Relaxed structures: MoIr2Co

In MoIr2Co, every Mo atom was replaced by Nb, Ta or W. Each began in the structure of MoIr2Co, and the atoms and the lattice relaxed within its symmetry.

MoIr2Co (Amm2), spin-polarized, relaxed in MS-B86bl (VASP):
{"group": "Amm2", "cell": {"a": 4.288, "b": 5.407, "c": 9.304}, "sites": [["Co", "4d", 0, 0.2487, 0.2505], ["Ir", "2a", 0, 0, 0.5004], ["Ir", "2b", 0.5, 0, 0.1662], ["Ir", "4e", 0.5, 0.2496, 0.4102], ["Mo", "2a", 0, 0, 0.9988], ["Mo", "2b", 0.5, 0, 0.6689]]}

MoIr2Co (Amm2), spin-polarized, relaxed in HSE06 (our DFT code) (doubtful):
{"group": "Amm2", "cell": {"a": 4.326, "b": 5.414, "c": 9.357}, "sites": [["Co", "4d", 0, 0.2477, 0.2525], ["Ir", "2a", 0, 0, 0.5056], ["Ir", "2b", 0.5, 0, 0.1627], ["Ir", "4e", 0.5, 0.2471, 0.9092], ["Mo", "2a", 0, 0, 0.9985], ["Mo", "2b", 0.5, 0, 0.6654]]}

NbIr2Co (Amm2), relaxed in HSE06 (our DFT code):
{"group": "Amm2", "cell": {"a": 4.324, "b": 5.46, "c": 9.355}, "sites": [["Co", "4d", 0, 0.2326, 0.2522], ["Ir", "2a", 0, 0, 0.4977], ["Ir", "2b", 0.5, 0, 0.168], ["Ir", "4e", 0.5, 0.248, 0.4097], ["Nb", "2a", 0, 0, 0.9986], ["Nb", "2b", 0.5, 0, 0.6676]]}

TaIr2Co (Amm2), relaxed in PBEsol (our DFT code):
{"group": "Amm2", "cell": {"a": 4.333, "b": 5.437, "c": 9.361}, "sites": [["Co", "4d", 0, 0.2429, 0.2498], ["Ir", "2a", 0, 0, 0.4973], ["Ir", "2b", 0.5, 0, 0.17], ["Ir", "4e", 0.5, 0.2457, 0.4104], ["Ta", "2a", 0, 0, 0.9994], ["Ta", "2b", 0.5, 0, 0.6687]]}

TaIr2Co (Amm2), relaxed in HSE06 (our DFT code):
{"group": "Amm2", "cell": {"a": 4.33, "b": 5.461, "c": 9.364}, "sites": [["Co", "4d", 0, 0.2331, 0.2522], ["Ir", "2a", 0, 0, 0.4982], ["Ir", "2b", 0.5, 0, 0.1679], ["Ir", "4e", 0.5, 0.2476, 0.4096], ["Ta", "2a", 0, 0, 0.9985], ["Ta", "2b", 0.5, 0, 0.6676]]}

WIr2Co (Amm2), spin-polarized, relaxed in r2SCAN (our DFT code):
{"group": "Amm2", "cell": {"a": 4.313, "b": 5.432, "c": 9.361}, "sites": [["Co", "4d", 0, 0.2485, 0.7509], ["Ir", "2a", 0, 0, 0.5017], ["Ir", "2b", 0.5, 0, 0.1653], ["Ir", "4e", 0.5, 0.2499, 0.9096], ["W", "2a", 0, 0, 0.9991], ["W", "2b", 0.5, 0, 0.6688]]}

WIr2Co (Amm2), spin-polarized, relaxed in MS-B86bl (VASP):
{"group": "Amm2", "cell": {"a": 4.296, "b": 5.411, "c": 9.314}, "sites": [["Co", "4d", 0, 0.2499, 0.7504], ["Ir", "2a", 0, 0, 0.5001], ["Ir", "2b", 0.5, 0, 0.1662], ["Ir", "4e", 0.5, 0.2494, 0.4103], ["W", "2a", 0, 0, 0.9993], ["W", "2b", 0.5, 0, 0.6688]]}

WIr2Co (Amm2), spin-polarized, relaxed in HSE06 (our DFT code) (doubtful):
{"group": "Amm2", "cell": {"a": 4.337, "b": 5.421, "c": 9.374}, "sites": [["Co", "4d", 0, 0.2482, 0.2528], ["Ir", "2a", 0, 0, 0.5065], ["Ir", "2b", 0.5, 0, 0.1627], ["Ir", "4e", 0.5, 0.2473, 0.9086], ["W", "2a", 0, 0, 0.9987], ["W", "2b", 0.5, 0, 0.6651]]}

TaIr2Co (Amm2), held on the lattice of MoIr2Co, relaxed in r2SCAN (our DFT code):
{"group": "Amm2", "cell": {"a": 4.306, "b": 5.429, "c": 9.353}, "sites": [["Co", "4d", 0, 0.2424, 0.2501], ["Ir", "2a", 0, 0, 0.4979], ["Ir", "2b", 0.5, 0, 0.1697], ["Ir", "4e", 0.5, 0.2462, 0.41], ["Ta", "2a", 0, 0, 0.9993], ["Ta", "2b", 0.5, 0, 0.6687]]}

TaIr2Co (Amm2), held on the lattice of MoIr2Co, relaxed in PBEsol (our DFT code):
{"group": "Amm2", "cell": {"a": 4.253, "b": 5.408, "c": 9.28}, "sites": [["Co", "4d", 0, 0.2437, 0.2495], ["Ir", "2a", 0, 0, 0.4976], ["Ir", "2b", 0.5, 0, 0.1701], ["Ir", "4e", 0.5, 0.246, 0.4103], ["Ta", "2a", 0, 0, 0.9992], ["Ta", "2b", 0.5, 0, 0.6692]]}

TaIr2Co (Amm2), held on the lattice of MoIr2Co, relaxed in HSE06 (our DFT code):
{"group": "Amm2", "cell": {"a": 4.326, "b": 5.414, "c": 9.358}, "sites": [["Co", "4d", 0, 0.2345, 0.2522], ["Ir", "2a", 0, 0, 0.4979], ["Ir", "2b", 0.5, 0, 0.168], ["Ir", "4e", 0.5, 0.2476, 0.4096], ["Ta", "2a", 0, 0, 0.9989], ["Ta", "2b", 0.5, 0, 0.6674]]}
